Relaxed structures: CsGaSe2

One point defect at a time was put into CsGaSe2: Ga vacancy (site 2 of 2); Se vacancy (4-fold site); Cs vacancy. The perfect cell has 32 atoms. Its lattice was held, and the atoms relaxed.

A neutral Ga vacancy (site 2 of 2) in CsGaSe2 (C2), 32-atom cell, spin-polarized, relaxed in r2SCAN:
{"group": "C2", "cell": {"a": 12.568, "b": 15.262, "c": 13.086, "beta": 93.56}, "sites": [["Cs", "4c", 0.1083, 0.262, 0.7985], ["Cs", "4c", 0.1156, 0.7513, 0.8149], ["Cs", "4c", 0.1159, 0.999, 0.31], ["Cs", "4c", 0.134, 0.513, 0.3084], ["Ga", "2a", 0, 0.4416, 0], ["Ga", "2a", 0, 0.9418, 0], ["Ga", "2b", 0, 0.6768, 0.5], ["Ga", "4c", 0.2413, 0.198, 0.4672], ["Ga", "4c", 0.25, 0.4411, 0.9992], ["Se", "4c", 0.0815, 0.1245, 0.5521], ["Se", "4c", 0.1175, 0.5193, 0.8931], ["Se", "4c", 0.1192, 0.0222, 0.8951], ["Se", "4c", 0.1297, 0.755, 0.4007], ["Se", "4c", 0.1304, 0.8508, 0.0938], ["Se", "4c", 0.1311, 0.3491, 0.0902], ["Se", "4c", 0.1334, 0.5885, 0.5945], ["Se", "4c", 0.1551, 0.2837, 0.3426]]}

A neutral Ga vacancy (site 2 of 2) in CsGaSe2 (C2), 32-atom cell, spin-polarized, relaxed in PBEsol:
{"group": "C2", "cell": {"a": 12.542, "b": 15.146, "c": 12.804, "beta": 96.18}, "sites": [["Cs", "4c", 0.1036, 0.26, 0.807], ["Cs", "4c", 0.1078, 0.9929, 0.3217], ["Cs", "4c", 0.1146, 0.7509, 0.815], ["Cs", "4c", 0.1279, 0.513, 0.3131], ["Ga", "2a", 0, 0.4444, 0], ["Ga", "2a", 0, 0.942, 0], ["Ga", "2b", 0, 0.6749, 0.5], ["Ga", "4c", 0.2404, 0.1989, 0.4651], ["Ga", "4c", 0.2497, 0.9412, 0.0024], ["Se", "4c", 0.0835, 0.1317, 0.555], ["Se", "4c", 0.1124, 0.5199, 0.8887], ["Se", "4c", 0.1149, 0.0223, 0.8926], ["Se", "4c", 0.1237, 0.7533, 0.3972], ["Se", "4c", 0.1343, 0.8509, 0.0985], ["Se", "4c", 0.1344, 0.3489, 0.0919], ["Se", "4c", 0.1386, 0.5863, 0.5973], ["Se", "4c", 0.1563, 0.2869, 0.3333]]}

A neutral Se vacancy (4-fold site) in CsGaSe2 (C2), 32-atom cell, relaxed in r2SCAN:
31
Lattice="-0.5866 7.6312 6.2566 -0.5866 -7.6312 6.2566 13.0794 0 0.4104" pbc="T T T"
Cs 2.211 -0.09 1.952
Se 11.652 -1.425 2.124
Ga 6.334 0.872 2.728
Ga 12.633 -2.904 3.796
Se 5.094 -0.538 4.322
Cs 3.811 -3.975 4.392
Se 7.391 2.187 4.548
Cs 3.806 3.651 4.494
Se 7.347 -5.433 4.914
Se 0.872 -1.721 5.049
Se 0.843 5.914 5.095
Se 10.986 -3.894 5.25
Cs 10.397 0.11 5.23
Se 10.946 3.763 5.208
Ga 6.107 0.79 6.081
Ga 5.942 -6.743 6.491
Ga 12.424 -2.911 6.926
Ga 12.345 4.731 6.918
Se 4.279 -5.246 7.612
Se 4.626 2.016 7.623
Se 7.442 -0.155 7.888
Cs 8.2 -3.676 7.985
Cs 8.165 3.755 8
Se 0.316 -4.303 8.221
Se 0.255 3.315 8.184
Cs 1.697 -0.189 8.258
Se 11.205 -1.393 8.378
Ga 5.803 0.802 9.418
Ga 12.074 -2.905 10.059
Se 4.42 -0.494 10.919
Cs 9.81 0.099 11.312

A neutral Se vacancy (4-fold site) in CsGaSe2 (C2), 32-atom cell, relaxed in PBEsol:
31
Lattice="-0.7226 7.5731 6.2293 -0.7226 -7.5731 6.2293 12.8039 0 0.0984" pbc="T T T"
Se 11.336 -1.437 1.69
Cs 2.063 -0.064 1.886
Ga 6.117 0.864 2.666
Ga 12.313 -2.899 3.383
Se 4.832 -0.528 4.231
Cs 3.673 -3.936 4.308
Cs 3.688 3.661 4.389
Se 7.157 2.168 4.507
Se 10.61 3.687 4.748
Se 10.633 -3.896 4.792
Cs 10.134 0.07 4.777
Se 7.118 -5.407 4.879
Se 0.772 -1.682 4.964
Se 0.744 5.897 5.012
Ga 5.812 0.792 6.009
Ga 5.641 -6.684 6.408
Ga 12.024 -2.888 6.495
Ga 11.956 4.685 6.484
Se 3.965 -5.176 7.505
Se 4.306 2.033 7.509
Se 7.106 -0.154 7.849
Cs 7.707 -3.632 7.875
Se 10.721 -1.404 7.914
Cs 7.841 3.628 7.852
Se 0.228 -4.227 8.121
Se 0.135 3.292 8.084
Cs 1.407 -0.167 8.154
Ga 5.431 0.807 9.327
Ga 11.614 -2.892 9.615
Se 3.973 -0.447 10.789
Cs 9.404 0.07 10.887

A neutral Cs vacancy in CsGaSe2 (C2), 32-atom cell, spin-polarized, relaxed in r2SCAN:
31
Lattice="-0.5866 7.6312 6.2566 -0.5866 -7.6312 6.2566 13.0794 0 0.4104" pbc="T T T"
Se 8.101 -0.089 1.646
Se 11.824 -1.396 2.162
Ga 6.383 0.879 3.04
Ga 12.66 -2.918 3.84
Cs 3.728 -3.897 4.342
Cs 3.546 3.323 4.392
Se 5.115 -0.526 4.517
Se 7.279 -5.272 4.733
Se 7.244 2.433 4.701
Se 0.856 -1.777 5.139
Cs 10.327 0.155 5.124
Se 0.915 5.8 5.114
Se 10.878 -3.784 5.24
Se 10.925 3.803 5.287
Ga 6.08 -6.819 6.175
Ga 6.098 0.889 6.182
Ga 12.327 -2.895 6.966
Ga 12.427 4.689 6.98
Se 4.51 -5.63 7.574
Se 4.526 2.031 7.643
Se 7.541 -0.06 7.864
Cs 8.224 -3.708 8.013
Cs 8.206 3.907 7.994
Se 0.095 -4.432 8.199
Cs 1.663 -0.213 8.326
Se 0.146 3.159 8.255
Se 11.179 -1.347 8.446
Ga 5.829 0.838 9.312
Ga 12.047 -2.911 10.094
Se 4.609 -0.661 10.738
Cs 9.819 0.183 11.478

A neutral Cs vacancy in CsGaSe2 (C2), 32-atom cell, spin-polarized, relaxed in PBEsol:
31
Lattice="-0.7226 7.5731 6.2293 -0.7226 -7.5731 6.2293 12.8039 0 0.0984" pbc="T T T"
Se 7.799 -0.185 1.641
Se 11.431 -1.449 1.694
Ga 6.116 0.889 2.992
Ga 12.321 -2.922 3.393
Cs 3.623 -3.82 4.261
Cs 3.486 3.435 4.326
Se 4.655 -0.378 4.412
Se 7.106 -5.28 4.69
Cs 10.087 0.092 4.697
Se 7.082 2.345 4.69
Se 10.561 -3.845 4.782
Se 10.622 3.696 4.79
Se 0.736 -1.721 5.008
Se 0.793 5.83 5.009
Ga 5.769 -6.722 6.122
Ga 5.78 0.868 6.119
Ga 11.965 -2.9 6.513
Ga 12.033 4.655 6.523
Se 4.29 -5.387 7.493
Se 4.248 2.102 7.555
Se 7.113 -0.196 7.827
Cs 7.849 -3.774 7.885
Cs 7.778 3.813 7.873
Se 10.72 -1.378 7.951
Se 0.06 -4.369 8.084
Se 0.064 3.164 8.125
Cs 1.396 -0.17 8.157
Ga 5.44 0.818 9.238
Ga 11.622 -2.906 9.626
Se 4.051 -0.539 10.652
Cs 9.423 0.109 10.989
